Relaxed structures: Bi3InSe6

The In and Bi atoms of Bi3InSe6 were arranged in different patterns on the sites that they share. All patterns used one cell of 20 atoms with 8 of these sites, and the atoms and the lattice relaxed.

Bi3InSe6 (R3m), relaxed in r2SCAN+D3(BJ) (VASP):
{"group": "R3m", "cell": {"a": 4.095, "c": 58.014}, "sites": [["Bi", "3a", 0, 0, 0.1021], ["Bi", "3a", 0, 0, 0.5028], ["Bi", "3a", 0, 0, 0.9994], ["In", "3a", 0, 0, 0.6016], ["Se", "3a", 0, 0, 0.1965], ["Se", "3a", 0, 0, 0.2987], ["Se", "3a", 0, 0, 0.4082], ["Se", "3a", 0, 0, 0.693], ["Se", "3a", 0, 0, 0.8022], ["Se", "3a", 0, 0, 0.913]]}

Bi3InSe6 (R3m), relaxed in rev-vdW-DF2 (VASP):
{"group": "R3m", "cell": {"a": 4.128, "c": 57.18}, "sites": [["Bi", "3a", 0, 0, 0], ["Bi", "3a", 0, 0, 0.4968], ["Bi", "3a", 0, 0, 0.8985], ["In", "3a", 0, 0, 0.3989], ["Se", "3a", 0, 0, 0.0884], ["Se", "3a", 0, 0, 0.1978], ["Se", "3a", 0, 0, 0.3056], ["Se", "3a", 0, 0, 0.5932], ["Se", "3a", 0, 0, 0.7012], ["Se", "3a", 0, 0, 0.8022]]}

Bi3InSe6 (R-3m), R-3m order with 17% unlike pairs, relaxed in rev-vdW-DF2 (VASP):
{"group": "R-3m", "cell": {"a": 4.129, "c": 114.371}, "sites": [["Bi", "6c", 0, 0, 0.0988], ["Bi", "6c", 0, 0, 0.1496], ["Bi", "6c", 0, 0, 0.3504], ["In", "6c", 0, 0, 0.3993], ["Se", "3a", 0, 0, 0], ["Se", "3b", 0, 0, 0.5], ["Se", "6c", 0, 0, 0.0546], ["Se", "6c", 0, 0, 0.1977], ["Se", "6c", 0, 0, 0.2517], ["Se", "6c", 0, 0, 0.3023], ["Se", "6c", 0, 0, 0.446]]}

Bi3InSe6 (R-3m), R-3m order with 0% unlike pairs, relaxed in r2SCAN+D3(BJ) (VASP):
{"group": "R-3m", "cell": {"a": 4.091, "c": 116.188}, "sites": [["Bi", "6c", 0, 0, 0.0985], ["Bi", "6c", 0, 0, 0.1499], ["Bi", "6c", 0, 0, 0.3982], ["In", "6c", 0, 0, 0.3491], ["Se", "3a", 0, 0, 0], ["Se", "3b", 0, 0, 0.5], ["Se", "6c", 0, 0, 0.0513], ["Se", "6c", 0, 0, 0.1971], ["Se", "6c", 0, 0, 0.2516], ["Se", "6c", 0, 0, 0.3067], ["Se", "6c", 0, 0, 0.4454]]}

Bi3InSe6 (R-3m), R-3m order with 0% unlike pairs, relaxed in rev-vdW-DF2 (VASP):
{"group": "R-3m", "cell": {"a": 4.122, "c": 114.468}, "sites": [["Bi", "6c", 0, 0, 0.1022], ["Bi", "6c", 0, 0, 0.3504], ["Bi", "6c", 0, 0, 0.4013], ["In", "6c", 0, 0, 0.1507], ["Se", "3a", 0, 0, 0], ["Se", "3b", 0, 0, 0.5], ["Se", "6c", 0, 0, 0.0539], ["Se", "6c", 0, 0, 0.1941], ["Se", "6c", 0, 0, 0.2483], ["Se", "6c", 0, 0, 0.3022], ["Se", "6c", 0, 0, 0.4495]]}
